Relaxed structures: YbZn2As2

Films of YbZn2As2 with (11-20) faces were cut to different thicknesses. Each has the bulk's composition, and bare surfaces. The in-plane lattice was held at the bulk's, and all atoms relaxed.

The (11-20) surface of YbZn2As2 (P-3m1), 4.1 Å film, relaxed in r2SCAN:
10
Lattice="6.8121 0 0 0 7.1965 0 0 0 15.0655" pbc="T T F"
As 1.761 1.258 6.329
As 5.051 5.938 6.329
Zn 4.222 1.029 6.835
Yb 0 3.598 6.843
Zn 2.59 6.168 6.835
Yb 0 0 8.222
Zn 2.59 2.569 8.231
Zn 4.222 4.627 8.231
As 5.051 2.34 8.736
As 1.761 4.857 8.736

The (11-20) surface of YbZn2As2 (P-3m1), 4.1 Å film, relaxed in PBEsol:
10
Lattice="6.6928 0 0 0 7.155 0 0 0 15.0655" pbc="T T F"
As 1.713 1.251 6.312
As 4.979 5.904 6.312
Zn 4.162 1.033 6.832
Zn 2.531 6.122 6.832
Yb 0 3.578 6.85
Yb 0 0 8.215
Zn 2.531 2.545 8.233
Zn 4.162 4.61 8.233
As 4.979 2.326 8.753
As 1.713 4.829 8.753

The (11-20) surface of YbZn2As2 (P-3m1), 6.2 Å film, relaxed in r2SCAN:
15
Lattice="6.8121 0 0 0 7.1965 0 0 0 17.131" pbc="T T F"
As 1.784 1.249 6.343
As 5.028 5.947 6.343
Yb 0 3.598 6.588
Zn 4.204 1.035 6.748
Zn 2.608 6.162 6.748
Yb 0 0 8.566
Zn 2.348 2.256 8.566
As 5.094 2.465 8.566
As 1.718 4.732 8.566
Zn 4.464 4.941 8.566
Zn 4.204 1.035 10.383
Zn 2.608 6.162 10.383
Yb 0 3.598 10.543
As 1.784 1.249 10.788
As 5.028 5.947 10.788

The (11-20) surface of YbZn2As2 (P-3m1), 6.2 Å film, relaxed in PBEsol:
15
Lattice="6.6928 0 0 0 7.155 0 0 0 17.131" pbc="T T F"
As 1.723 1.235 6.339
As 4.97 5.92 6.339
Yb 0 3.578 6.6
Zn 4.142 1.04 6.746
Zn 2.551 6.115 6.746
Yb 0 0 8.566
Zn 2.296 2.219 8.566
As 5.004 2.464 8.566
As 1.689 4.691 8.566
Zn 4.397 4.936 8.566
Zn 4.142 1.04 10.385
Zn 2.551 6.115 10.385
Yb 0 3.578 10.531
As 1.723 1.235 10.792
As 4.97 5.92 10.792

The (11-20) surface of YbZn2As2 (P-3m1), 8.3 Å film, relaxed in r2SCAN:
20
Lattice="6.8121 0 0 0 7.1965 0 0 0 19.1965" pbc="T T F"
As 1.798 1.267 6.344
As 5.014 5.929 6.344
Yb 0 3.598 6.664
Zn 4.213 1.034 6.769
Zn 2.599 6.163 6.769
Yb 0 0 8.383
Zn 2.453 2.366 8.494
Zn 4.359 4.831 8.494
As 5.095 2.426 8.601
As 1.718 4.77 8.601
As 1.718 1.172 10.596
As 5.095 6.025 10.596
Zn 4.359 1.233 10.703
Zn 2.453 5.964 10.703
Yb 0 3.598 10.814
Zn 2.599 2.565 12.428
Zn 4.213 4.632 12.428
Yb 0 0 12.532
As 5.014 2.331 12.853
As 1.798 4.865 12.853

The (11-20) surface of YbZn2As2 (P-3m1), 8.3 Å film, relaxed in PBEsol:
20
Lattice="6.6928 0 0 0 7.155 0 0 0 19.1965" pbc="T T F"
As 1.749 1.261 6.343
As 4.944 5.894 6.343
Yb 0 3.578 6.686
Zn 4.156 1.034 6.773
Zn 2.536 6.121 6.773
Yb 0 0 8.387
Zn 2.405 2.347 8.494
Zn 4.287 4.808 8.494
As 5.024 2.416 8.618
As 1.669 4.739 8.618
As 1.669 1.162 10.579
As 5.024 5.993 10.579
Zn 4.287 1.23 10.703
Zn 2.405 5.925 10.703
Yb 0 3.578 10.809
Zn 2.536 2.543 12.424
Zn 4.156 4.612 12.424
Yb 0 0 12.51
As 4.944 2.316 12.853
As 1.749 4.839 12.853
